Magnetic moments of FeZn3Ge2O8 (P21/c)

The starting structure is that of Mg3FeSi2O8 (P21/c), with Si replaced by Ge, and Mg replaced by Zn.

VASP relaxed the atoms and the lattice in PBE+U, with PBE PAW potentials (O, Fe_pv, Zn, Ge_d), a 520 eV cutoff, Gaussian smearing of 0.05 eV, U = 5.3 eV on Fe d and 6×2×4 k-points along the computed cell's own vectors. r2SCAN was run once at that geometry, with no U, from the same starting spins. The spins are collinear and spin–orbit coupling is left out, so no moment has an orbital part. An atom's moment is the part within a sphere round it, so the atoms' moments needn't add up to the cell's. In a test, such moments on V to Ni lay typically 0.2 to 0.4 μB from measured ordered moments. In a test, a search of spin orders like the one below ended with antiparallel spins for three in four known antiferromagnets, and with parallel ones for seven in eight ferromagnets.

Computing times, on virtual CPUs of a shared Intel Xeon server
Method | k-points | Work | Runs | Total CPU time
PBE+U (VASP) | 6×2×4 | 1 cell of 28 atoms, relaxed | 3 | 13 h
r2SCAN (VASP) | 6×2×4 | 1 cell of 28 atoms, fixed geometry | 1 | 3.8 h
A total includes any relaxation, mostly from another method's geometry, and further runs for band edges, spin states, other properties or references, whose cells and meshes can differ.

The PBE+U formation energy is against the pure elements, each relaxed by the same method but with no U on Fe. It includes the fitted corrections of Wang et al. (2021) that the Materials Project uses: −0.687 eV for each O and −2.256 eV for each Fe. In a test on known compounds, such values lay typically 0.05 eV per atom from measured enthalpies, and over 0.18 in one case of ten. It doesn't show whether the crystal is stable against other compounds.

The crystal is monoclinic, P21/c (No. 14), with a = 5.041 Å, b = 10.555 Å, c = 7.925 Å, β = 128.9°. These and the sites are of the conventional cell, and the computed one has 28 atoms.

Element | Site | Position | Spin moment in PBE+U (μB) | Spin moment in r2SCAN (μB)
O | 4e | 0.4635, 0.0941, 0.2514 | 0.02 | 0.04
O | 4e | 0.0309, 0.4425, 0.2519 | 0.02 | 0.04
O | 4e | 0.2015, 0.1665, 0.4752 | 0.02 | 0.04
O | 4e | 0.7507, 0.1650, 0.0195 | 0.00 | 0.00
Fe | 2d | 1/2, 0, 1/2 | 3.75 | 3.66
Zn | 2a | 0, 0, 0 | 0.00 | 0.00
Zn | 4e | 0.2624, 0.2805, 0.2501 | 0.00 | 0.00
Ge | 4e | 0.1889, 0.5972, 0.2518 | 0.00 | 0.00

Property | Method and value
Net spin moment of the 28-atom cell | PBE+U gives 8.00 μB, r2SCAN gives 8.04 μB
Formation energy | PBE+U gives −1.869 eV/atom
Volume | PBE+U gives 11.72 Å³ per atom

In PBE+U the state given has parallel spins, and a gap at the computed k-points. Its spins started with sizes of 5 μB on Fe. The crystal was first relaxed from a start with parallel spins, and one other pattern of signs was then tried at that geometry. The first state is the one given. The other had antiparallel spins that cancel, and lay within 1 meV per atom of Fe of it, above or below. So small a difference leaves the true order open. The relaxation kept the symmetry of the atoms and their starting spins. Any distortions of under 0.02 Å were then averaged out.